Relaxed structures: Cd3ZnSeTe3

In Cd3ZnSeTe3, every Zn atom was replaced by Mg, Hg or Pb. Each began in the structure of Cd3ZnSeTe3, and the atoms and the lattice relaxed within its symmetry.

Cd3ZnSeTe3 (R3m), relaxed in r2SCAN (our DFT code):
{"group": "R3m", "cell": {"a": 4.479, "c": 44.035}, "sites": [["Cd", "3a", 0, 0, 0.2561], ["Cd", "3a", 0, 0, 0.5008], ["Cd", "3a", 0, 0, 0.7457], ["Se", "3a", 0, 0, 0.9408], ["Te", "3a", 0, 0, 0.1918], ["Te", "3a", 0, 0, 0.4368], ["Te", "3a", 0, 0, 0.6815], ["Zn", "3a", 0, 0, 0.9966]]}

Cd3ZnSeTe3 (R3m), relaxed in PBEsol (our DFT code):
{"group": "R3m", "cell": {"a": 4.439, "c": 43.602}, "sites": [["Cd", "3a", 0, 0, 0.2543], ["Cd", "3a", 0, 0, 0.4993], ["Cd", "3a", 0, 0, 0.744], ["Se", "3a", 0, 0, 0.0593], ["Te", "3a", 0, 0, 0.3184], ["Te", "3a", 0, 0, 0.5632], ["Te", "3a", 0, 0, 0.8083], ["Zn", "3a", 0, 0, 0.0033]]}

Cd3ZnSeTe3 (R3m), relaxed in LDA (VASP):
{"group": "R3m", "cell": {"a": 4.396, "c": 43.183}, "sites": [["Cd", "3a", 0, 0, 0.256], ["Cd", "3a", 0, 0, 0.5007], ["Cd", "3a", 0, 0, 0.7457], ["Se", "3a", 0, 0, 0.9408], ["Te", "3a", 0, 0, 0.1917], ["Te", "3a", 0, 0, 0.4368], ["Te", "3a", 0, 0, 0.6816], ["Zn", "3a", 0, 0, 0.9968]]}

Cd3ZnSeTe3 (R3m), relaxed in vdW-DF2 (VASP):
{"group": "R3m", "cell": {"a": 4.658, "c": 45.706}, "sites": [["Cd", "3a", 0, 0, 0.2558], ["Cd", "3a", 0, 0, 0.5008], ["Cd", "3a", 0, 0, 0.7459], ["Se", "3a", 0, 0, 0.9408], ["Te", "3a", 0, 0, 0.1915], ["Te", "3a", 0, 0, 0.4368], ["Te", "3a", 0, 0, 0.6818], ["Zn", "3a", 0, 0, 0.9967]]}

Cd3MgSeTe3 (R3m), relaxed in r2SCAN (our DFT code):
{"group": "R3m", "cell": {"a": 4.549, "c": 44.364}, "sites": [["Cd", "3a", 0, 0, 0.2522], ["Cd", "3a", 0, 0, 0.4989], ["Cd", "3a", 0, 0, 0.7455], ["Mg", "3a", 0, 0, 0.0038], ["Se", "3a", 0, 0, 0.0617], ["Te", "3a", 0, 0, 0.316], ["Te", "3a", 0, 0, 0.5626], ["Te", "3a", 0, 0, 0.8094]]}

Cd3MgSeTe3 (R3m), relaxed in PBEsol (our DFT code):
{"group": "R3m", "cell": {"a": 4.511, "c": 43.974}, "sites": [["Cd", "3a", 0, 0, 0.2543], ["Cd", "3a", 0, 0, 0.5012], ["Cd", "3a", 0, 0, 0.7481], ["Mg", "3a", 0, 0, 0.9962], ["Se", "3a", 0, 0, 0.9378], ["Te", "3a", 0, 0, 0.1905], ["Te", "3a", 0, 0, 0.4375], ["Te", "3a", 0, 0, 0.6844]]}

Cd3MgSeTe3 (R3m), relaxed in vdW-DF2 (VASP):
{"group": "R3m", "cell": {"a": 4.703, "c": 45.826}, "sites": [["Cd", "3a", 0, 0, 0.2529], ["Cd", "3a", 0, 0, 0.4989], ["Cd", "3a", 0, 0, 0.7452], ["Mg", "3a", 0, 0, 0.0034], ["Se", "3a", 0, 0, 0.0605], ["Te", "3a", 0, 0, 0.317], ["Te", "3a", 0, 0, 0.5629], ["Te", "3a", 0, 0, 0.8092]]}

Cd3MgSeTe3 (R3m), relaxed in LDA (CP2K):
{"group": "R3m", "cell": {"a": 4.486, "c": 43.726}, "sites": [["Cd", "3a", 0, 0, 0.2517], ["Cd", "3a", 0, 0, 0.4987], ["Cd", "3a", 0, 0, 0.7456], ["Mg", "3a", 0, 0, 0.0041], ["Se", "3a", 0, 0, 0.0625], ["Te", "3a", 0, 0, 0.3155], ["Te", "3a", 0, 0, 0.5624], ["Te", "3a", 0, 0, 0.8095]]}

Cd3HgSeTe3 (R3m), relaxed in r2SCAN (our DFT code):
{"group": "R3m", "cell": {"a": 4.57, "c": 44.705}, "sites": [["Cd", "3a", 0, 0, 0.2511], ["Cd", "3a", 0, 0, 0.4988], ["Cd", "3a", 0, 0, 0.7462], ["Hg", "3a", 0, 0, 0.0034], ["Se", "3a", 0, 0, 0.0636], ["Te", "3a", 0, 0, 0.3145], ["Te", "3a", 0, 0, 0.5623], ["Te", "3a", 0, 0, 0.81]]}

Cd3HgSeTe3 (R3m), relaxed in LDA (VASP):
{"group": "R3m", "cell": {"a": 4.485, "c": 43.851}, "sites": [["Cd", "3a", 0, 0, 0.251], ["Cd", "3a", 0, 0, 0.4989], ["Cd", "3a", 0, 0, 0.7464], ["Hg", "3a", 0, 0, 0.0034], ["Se", "3a", 0, 0, 0.0637], ["Te", "3a", 0, 0, 0.3143], ["Te", "3a", 0, 0, 0.5622], ["Te", "3a", 0, 0, 0.8101]]}

Cd3HgSeTe3 (R3m), relaxed in vdW-DF2 (VASP):
{"group": "R3m", "cell": {"a": 4.757, "c": 46.544}, "sites": [["Cd", "3a", 0, 0, 0.2507], ["Cd", "3a", 0, 0, 0.4988], ["Cd", "3a", 0, 0, 0.7468], ["Hg", "3a", 0, 0, 0.0035], ["Se", "3a", 0, 0, 0.064], ["Te", "3a", 0, 0, 0.3139], ["Te", "3a", 0, 0, 0.5621], ["Te", "3a", 0, 0, 0.8103]]}

Cd3PbSeTe3 (R3m), unstable to distortion according to a learned potential, relaxed in PBEsol (our DFT code):
{"group": "R3m", "cell": {"a": 4.521, "c": 47.48}, "sites": [["Cd", "3a", 0, 0, 0.2456], ["Cd", "3a", 0, 0, 0.4993], ["Cd", "3a", 0, 0, 0.7527], ["Pb", "3a", 0, 0, 0.0053], ["Se", "3a", 0, 0, 0.0705], ["Te", "3a", 0, 0, 0.3053], ["Te", "3a", 0, 0, 0.5589], ["Te", "3a", 0, 0, 0.8124]]}

Cd3PbSeTe3 (R3m), unstable to distortion according to a learned potential, relaxed in vdW-DF2 (VASP):
{"group": "R3m", "cell": {"a": 4.754, "c": 49.416}, "sites": [["Cd", "3a", 0, 0, 0.2477], ["Cd", "3a", 0, 0, 0.5009], ["Cd", "3a", 0, 0, 0.7542], ["Pb", "3a", 0, 0, 0.9949], ["Se", "3a", 0, 0, 0.9302], ["Te", "3a", 0, 0, 0.1876], ["Te", "3a", 0, 0, 0.4407], ["Te", "3a", 0, 0, 0.6938]]}

Cd3PbSeTe3 (R3m), unstable to distortion according to a learned potential, relaxed in LDA (CP2K):
{"group": "R3m", "cell": {"a": 4.482, "c": 47.109}, "sites": [["Cd", "3a", 0, 0, 0.2477], ["Cd", "3a", 0, 0, 0.5007], ["Cd", "3a", 0, 0, 0.754], ["Pb", "3a", 0, 0, 0.9946], ["Se", "3a", 0, 0, 0.9299], ["Te", "3a", 0, 0, 0.1879], ["Te", "3a", 0, 0, 0.441], ["Te", "3a", 0, 0, 0.6941]]}
